Mg2ZrTaN4 (P2/m)

This crystal was derived from Mg2TiTaN4 (P2/m) by replacing Ti by Zr.

The geometry is from r2SCAN (our DFT code, 500 eV cutoff) under symmetry constraints. Values from PBEsol (our DFT code) and the machine-learned potential SevenNet-0 follow a separate relaxation.

Computing times, on virtual CPUs of a shared AMD EPYC server
Method | k-points | One run
r2SCAN (our DFT code) | 7×12×7 | 67 s on 1 CPU
r2SCAN (VASP) | 7×12×7 | not given
PBEsol (our DFT code) | 7×12×7 | 57 s on 1 CPU
MS-PBEl (VASP) | 7×12×7 | not given
HSE06 (our DFT code) | 6×10×6 | 1.7 min on 4 CPUs
SevenNet-0 | n/a | under 1 s on 1 CPU
One run is the wall time to compute the 8-atom cell from scratch, at fixed geometry with those k-points, plus any analysis of its bands, orbitals and charges, which differs between methods.

The density of states is a broadened average over interpolated bands, and can be 20% or more from the value at the Fermi level itself.

Property | r2SCAN | PBEsol | SevenNet-0
Formation energy (eV/atom) | −1.426 | −1.348 | −1.233
Volume per atom (Å³) | 10.88 | 10.76 | 11.13
Bulk modulus (GPa) | n/a | 208 | 199
Density of states at E_F (states/eV per atom) | 0.20 | 0.20 | n/a
Shear modulus (GPa) | n/a | 147 | 91
Debye temperature from elasticity (K) | n/a | 670 | 535
Highest phonon at Γ (cm⁻¹) | n/a | 657 | 533

It has no band gap in r2SCAN, and the states at the Fermi level are mainly Ta d, N p and Zr d. It has none in HSE06 either.

At 0 K, PBEsol finds an imaginary vibration in a supercell of 128 atoms, which may only come from too few k-points.

The crystal is monoclinic (P2/m). Its primitive cell in JSON:
{"lattice_angstrom": [[5.4274, 0.0, 0.0036], [0.0, 3.1233, 0.0], [-1.8, 0.0, 5.1324]], "species": ["N", "N", "N", "N", "Mg", "Mg", "Zr", "Ta"], "fractional": [[0.2576, 0.0, 0.7415], [0.7424, 0.0, 0.2585], [0.2605, 0.5, 0.2592], [0.7395, 0.5, 0.7408], [0.0, 0.0, 0.0], [0.5, 0.5, 0.0], [0.0, 0.5, 0.5], [0.5, 0.0, 0.5]]}